Relaxed structures: Sc2InN3

Biaxial strain was applied to Sc2InN3 in the (0001) plane. Positive strain is tensile. Indices refer to the conventional cell of the ordered crystal (P-3m1). On the cubic axes of the simpler crystal in which Sc and In aren't told apart, (0001) is of the type {111}. The atoms and the rest of the lattice relaxed, so that the only stress is the imposed one.

Sc2InN3 (P-3m1), relaxed in LDA:
{"group": "P-3m1", "cell": {"a": 3.191, "c": 7.695}, "sites": [["In", "1b", 0, 0, 0.5], ["N", "1a", 0, 0, 0], ["N", "2d", "1/3", "2/3", 0.3238], ["Sc", "2d", "1/3", "2/3", 0.8344]]}

Sc2InN3 (P-3m1), +1% biaxial strain in the (0001) plane, relaxed in LDA:
{"group": "P-3m1", "cell": {"a": 3.223, "c": 7.653}, "sites": [["In", "1b", 0, 0, 0.5], ["N", "1a", 0, 0, 0], ["N", "2d", "1/3", "2/3", 0.3238], ["Sc", "2d", "1/3", "2/3", 0.8343]]}

Sc2InN3 (P-3m1), +2% biaxial strain in the (0001) plane, relaxed in LDA:
{"group": "P-3m1", "cell": {"a": 3.255, "c": 7.61}, "sites": [["In", "1b", 0, 0, 0.5], ["N", "1a", 0, 0, 0], ["N", "2d", "1/3", "2/3", 0.3237], ["Sc", "2d", "1/3", "2/3", 0.8341]]}

Sc2InN3 (P-3m1), +3% biaxial strain in the (0001) plane, relaxed in LDA:
{"group": "P-3m1", "cell": {"a": 3.287, "c": 7.568}, "sites": [["In", "1b", 0, 0, 0.5], ["N", "1a", 0, 0, 0], ["N", "2d", "1/3", "2/3", 0.3237], ["Sc", "2d", "1/3", "2/3", 0.834]]}

Sc2InN3 (P-3m1), +3% biaxial strain in the (0001) plane, other dimensions held, relaxed in LDA:
{"group": "P-3m1", "cell": {"a": 3.287, "c": 7.695}, "sites": [["In", "1b", 0, 0, 0.5], ["N", "1a", 0, 0, 0], ["N", "2d", "1/3", "2/3", 0.3237], ["Sc", "2d", "1/3", "2/3", 0.8341]]}
